Computed properties of In2Sn2O7 (C2/m)

In2Sn2O7 was modelled from In2Ge2O7 (C2/m) by replacing Ge by Sn.

VASP relaxed the cell in HSE06, with PBE PAW potentials (O, In_d, Sn_d), a 520 eV cutoff, Gaussian smearing of 0.02 eV, 25% exact exchange screened at 0.2 1/Å, and energies, forces and stresses corrected to twice the k-points along each axis by r2SCAN's change. A copy was also relaxed with r2SCAN (VASP) and the machine-learned potential MACE-MPA-0.

Computing times, on virtual CPUs of a shared Intel Xeon server
Method | k-points | One run
HSE06 (VASP) | 3×3×3 | 6.7 min on 16 CPUs
r2SCAN (VASP) | 5×5×5 | 3.8 min on 2 CPUs
r2SCAN+rVV10 (VASP) | 5×5×5 | 9.6 min on 1 CPU
DD-r2SCANH (VASP) | 3×3×3 | 4.1 min on 16 CPUs
MACE-MPA-0 | n/a | under 1 s on 1 CPU
One run is the wall time to compute the 11-atom cell from scratch, at fixed geometry with those k-points, plus any analysis of its bands, orbitals and charges, which differs between methods. One run of DD-r2SCANH (VASP) leaves out the run for its permittivity. Semilocal runs correct the energies, forces and stresses of HSE06 (VASP) for a coarse k-mesh, and a single run's time leaves them out.

The HSE06 k-mesh is coarse, which can put its gap about 0.05 eV off.

Band gap (eV): HSE06 gives 2.93, r2SCAN gives 1.82
Formation energy (eV/atom): HSE06 gives −1.565, r2SCAN gives −1.717, MACE-MPA-0 gives −1.654
Volume per atom (Å³): HSE06 gives 14.92, r2SCAN gives 14.94, MACE-MPA-0 gives 15.48
Bulk modulus (GPa): MACE-MPA-0 gives 88

In HSE06 the gap is indirect; the conduction edge is mainly In s, O s and Sn s. The hybrid DD-r2SCANH in the program VASP disagrees on the band gap, giving 3.90 eV.

At 0 K, MACE-MPA-0 finds it unstable, with imaginary vibration at the zone centre (down to 62i cm⁻¹).

The crystal is monoclinic (C2/m). Its primitive cell in POSCAR format:
In2Sn2O7
1.0
3.3089 -4.6734 0.0436
3.3089 4.6734 0.0436
-0.999 0 5.2947
O Sn In
7 2 2
Direct
0 0 0.5
0.4403 0.4403 0.7333
0.5597 0.5597 0.2667
0.0595 0.4174 0.1991
0.9405 0.5826 0.8009
0.5826 0.9405 0.8009
0.4174 0.0595 0.1991
0.2583 0.2583 0.3916
0.7417 0.7417 0.6084
0.6933 0.3067 0
0.3067 0.6933 0